Relaxed structures: KAgCdSe2

In KAgCdSe2, a fraction x of the Se atoms was replaced by S. Every composition used one cell of 10 atoms with 4 of these sites, and the atoms and the lattice relaxed.

KAgCdSe2 (P2/c), relaxed in PBEsol (our DFT code):
{"group": "P2/c", "cell": {"a": 7.284, "b": 5.671, "c": 7.028, "beta": 105.38}, "sites": [["Ag", "2b", 0.5, 0.5, 0], ["Cd", "2f", 0.5, 0.0047, 0.25], ["K", "2e", 0, 0.2911, 0.25], ["Se", "4g", 0.2543, 0.1966, 0.9312]]}

KAgCdSe2 (P2/c), relaxed in optB88-vdW (SIESTA):
{"group": "P2/c", "cell": {"a": 7.302, "b": 5.689, "c": 6.98, "beta": 105.15}, "sites": [["Ag", "2b", 0.5, 0.5, 0], ["Cd", "2f", 0.5, 0.011, 0.25], ["K", "2e", 0, 0.2957, 0.25], ["Se", "4g", 0.2432, 0.1968, 0.9242]]}

K2Ag2Cd2Se3S (P1), relaxed in PBEsol (our DFT code):
10
Lattice="7.2316 0.0069 -0.009 0.0055 5.6243 -0.0437 -1.8339 -0.0545 6.7285" pbc="T T T"
Se 5.243 4.489 0.388
K 6.788 1.619 1.567
Cd 3.145 0.03 1.676
Se 1.017 4.51 2.835
Ag 2.682 2.817 3.402
Se 4.361 1.102 3.83
Cd 2.208 -0.022 5.039
K -1.305 3.966 5.076
S 0.192 1.018 6.317
Ag 1.764 2.702 6.657

K2Ag2Cd2Se3S (P1), relaxed in optB88-vdW (SIESTA):
10
Lattice="7.2485 0.0199 -0.0001 0.0156 5.6735 -0.0466 -1.8297 -0.0623 6.6559" pbc="T T T"
Ag 3.576 2.806 -0.013
Se 5.322 4.533 0.429
K 6.797 1.66 1.563
Cd 3.152 0.073 1.663
Se 0.971 4.536 2.742
Ag 2.724 2.844 3.322
Se 4.453 1.115 3.855
Cd 2.233 5.623 4.935
K -1.279 3.962 5.025
S 0.139 1.035 6.196

KAgCdSeS (P-1), relaxed in PBEsol (our DFT code):
{"group": "P-1", "cell": {"a": 5.556, "b": 6.941, "c": 7.16, "alpha": 75.0, "beta": 89.71, "gamma": 88.4}, "sites": [["Ag", "1f", 0.5, 0, 0.5], ["Ag", "1h", 0.5, 0.5, 0.5], ["Cd", "2i", 0.0004, 0.2498, 0.4975], ["K", "2i", 0.2873, 0.7717, 0.9875], ["S", "2i", 0.1955, 0.0543, 0.2693], ["Se", "2i", 0.1965, 0.4262, 0.7542]]}

KAgCdSeS (P-1), relaxed in optB88-vdW (SIESTA):
{"group": "P-1", "cell": {"a": 5.639, "b": 6.85, "c": 7.171, "alpha": 74.59, "beta": 89.48, "gamma": 88.37}, "sites": [["Ag", "1f", 0.5, 0, 0.5], ["Ag", "1h", 0.5, 0.5, 0.5], ["Cd", "2i", 0.0063, 0.7489, 0.5029], ["K", "2i", 0.2906, 0.7725, 0.9852], ["S", "2i", 0.1973, 0.0631, 0.2596], ["Se", "2i", 0.1991, 0.4145, 0.7666]]}

K2Ag2Cd2SeS3 (P1), relaxed in PBEsol (our DFT code):
10
Lattice="7.1124 0.0114 0.016 0.009 5.4921 -0.035 -1.78 -0.0445 6.6835" pbc="T T T"
S 5.144 4.442 0.365
K 6.612 1.579 1.617
Cd 3.143 0.004 1.678
Se 1.021 4.375 2.858
Ag 2.695 2.683 3.368
S 4.279 1.022 3.771
Cd 2.234 0.008 5.023
K -1.336 3.89 5.07
S 0.226 1.047 6.304
Ag 1.79 2.732 6.646

K2Ag2Cd2SeS3 (P1), relaxed in optB88-vdW (SIESTA):
10
Lattice="7.0764 0.017 0.0017 0.0134 5.5414 -0.0326 -1.7845 -0.0434 6.6831" pbc="T T T"
S 5.18 4.485 0.399
K 6.573 1.642 1.6
Cd 3.125 0.039 1.675
Se 0.945 4.426 2.817
Ag 2.696 2.722 3.339
S 4.324 1.035 3.805
Cd 2.217 -0.008 5.018
K -1.335 3.858 5.064
S 0.141 1.051 6.258
Ag 1.754 2.76 6.66

KAgCdS2 (P2/c), relaxed in optB88-vdW (SIESTA):
{"group": "P2/c", "cell": {"a": 6.997, "b": 5.473, "c": 6.917, "beta": 104.7}, "sites": [["Ag", "2b", 0.5, 0.5, 0], ["Cd", "2f", 0.5, 0.0002, 0.25], ["K", "2e", 0, 0.2986, 0.25], ["S", "4g", 0.2501, 0.1923, 0.9355]]}
